Relaxed structures: MgSc4Zr

In MgSc4Zr, every Mg atom was replaced by Al, Zn or Ag. Each began in the structure of MgSc4Zr, and the atoms and the lattice relaxed within its symmetry.

MgSc4Zr (P4/mmm), relaxed in optB88-vdW (VASP):
{"group": "P4/mmm", "cell": {"a": 3.21, "c": 13.601}, "sites": [["Mg", "1a", 0, 0, 0], ["Sc", "2g", 0, 0, 0.3372], ["Sc", "2h", 0.5, 0.5, 0.1656], ["Zr", "1d", 0.5, 0.5, 0.5]]}

MgSc4Zr (P4/mmm), relaxed in rMS-RPBEl (VASP):
{"group": "P4/mmm", "cell": {"a": 3.293, "c": 13.664}, "sites": [["Mg", "1a", 0, 0, 0], ["Sc", "2g", 0, 0, 0.3381], ["Sc", "2h", 0.5, 0.5, 0.1628], ["Zr", "1d", 0.5, 0.5, 0.5]]}

AlSc4Zr (P4/mmm), relaxed in PBEsol (our DFT code):
{"group": "P4/mmm", "cell": {"a": 3.172, "c": 13.001}, "sites": [["Al", "1a", 0, 0, 0], ["Sc", "2g", 0, 0, 0.3304], ["Sc", "2h", 0.5, 0.5, 0.1451], ["Zr", "1d", 0.5, 0.5, 0.5]]}

AlSc4Zr (P4/mmm), relaxed in optB88-vdW (VASP):
{"group": "P4/mmm", "cell": {"a": 3.189, "c": 13.094}, "sites": [["Al", "1a", 0, 0, 0], ["Sc", "2g", 0, 0, 0.3298], ["Sc", "2h", 0.5, 0.5, 0.1455], ["Zr", "1d", 0.5, 0.5, 0.5]]}

AlSc4Zr (P4/mmm), relaxed in rMS-RPBEl (VASP):
{"group": "P4/mmm", "cell": {"a": 3.257, "c": 13.156}, "sites": [["Al", "1a", 0, 0, 0], ["Sc", "2g", 0, 0, 0.33], ["Sc", "2h", 0.5, 0.5, 0.1425], ["Zr", "1d", 0.5, 0.5, 0.5]]}

ZnSc4Zr (P4/mmm), relaxed in optB88-vdW (VASP):
{"group": "P4/mmm", "cell": {"a": 3.234, "c": 12.63}, "sites": [["Sc", "2g", 0, 0, 0.3276], ["Sc", "2h", 0.5, 0.5, 0.1368], ["Zn", "1a", 0, 0, 0], ["Zr", "1d", 0.5, 0.5, 0.5]]}

ZnSc4Zr (P4/mmm), relaxed in rMS-RPBEl (VASP):
{"group": "P4/mmm", "cell": {"a": 3.295, "c": 12.771}, "sites": [["Sc", "2g", 0, 0, 0.3286], ["Sc", "2h", 0.5, 0.5, 0.1332], ["Zn", "1a", 0, 0, 0], ["Zr", "1d", 0.5, 0.5, 0.5]]}

AgSc4Zr (P4/mmm), relaxed in optB88-vdW (VASP):
{"group": "P4/mmm", "cell": {"a": 3.217, "c": 13.015}, "sites": [["Ag", "1a", 0, 0, 0], ["Sc", "2g", 0, 0, 0.3307], ["Sc", "2h", 0.5, 0.5, 0.1457], ["Zr", "1d", 0.5, 0.5, 0.5]]}

AgSc4Zr (P4/mmm), relaxed in rMS-RPBEl (VASP):
{"group": "P4/mmm", "cell": {"a": 3.275, "c": 13.204}, "sites": [["Ag", "1a", 0, 0, 0], ["Sc", "2g", 0, 0, 0.3312], ["Sc", "2h", 0.5, 0.5, 0.1403], ["Zr", "1d", 0.5, 0.5, 0.5]]}

AgSc4Zr (P4/mmm), held on the lattice of MgSc4Zr, relaxed in r2SCAN (our DFT code):
{"group": "P4/mmm", "cell": {"a": 3.248, "c": 13.701}, "sites": [["Ag", "1a", 0, 0, 0], ["Sc", "2g", 0, 0, 0.3301], ["Sc", "2h", 0.5, 0.5, 0.1399], ["Zr", "1d", 0.5, 0.5, 0.5]]}

AgSc4Zr (P4/mmm), held on the lattice of MgSc4Zr, relaxed in PBEsol (our DFT code):
{"group": "P4/mmm", "cell": {"a": 3.197, "c": 13.518}, "sites": [["Ag", "1a", 0, 0, 0], ["Sc", "2g", 0, 0, 0.3312], ["Sc", "2h", 0.5, 0.5, 0.1426], ["Zr", "1d", 0.5, 0.5, 0.5]]}

AgSc4Zr (P4/mmm), held on the lattice of MgSc4Zr, relaxed in optB88-vdW (VASP):
{"group": "P4/mmm", "cell": {"a": 3.21, "c": 13.596}, "sites": [["Ag", "1a", 0, 0, 0], ["Sc", "2g", 0, 0, 0.3306], ["Sc", "2h", 0.5, 0.5, 0.1449], ["Zr", "1d", 0.5, 0.5, 0.5]]}

AgSc4Zr (P4/mmm), held on the lattice of MgSc4Zr, relaxed in rMS-RPBEl (VASP):
{"group": "P4/mmm", "cell": {"a": 3.294, "c": 13.658}, "sites": [["Ag", "1a", 0, 0, 0], ["Sc", "2g", 0, 0, 0.332], ["Sc", "2h", 0.5, 0.5, 0.1395], ["Zr", "1d", 0.5, 0.5, 0.5]]}
